Relaxed structures: Ru2Ni

Superlattices of Ru2Ni and Ru2Cu were built with (0001) interfaces. Each has n planes of Ni and then n of Cu, and n was varied. Indices refer to the conventional cell of the ordered crystal (P-3m1). On the cubic axes of the simpler crystal in which Ni and Ru aren't told apart, (0001) is of the type {111}. Each stands free: its atoms and lattice relaxed, so the two kinds of layer share one in-plane lattice. The two pure crystals are given unstrained, in the same structure.

Ru4CuNi (P-3m1), 2 + 2 superlattice, relaxed in PBEsol (VASP):
{"group": "P-3m1", "cell": {"a": 2.642, "c": 25.378}, "sites": [["Cu", "2c", 0, 0, 0.1261], ["Ni", "2c", 0, 0, 0.3762], ["Ru", "2d", "1/3", "2/3", 0.0407], ["Ru", "2d", "1/3", "2/3", 0.2934], ["Ru", "2d", "1/3", "2/3", 0.5413], ["Ru", "2d", "1/3", "2/3", 0.7884]]}
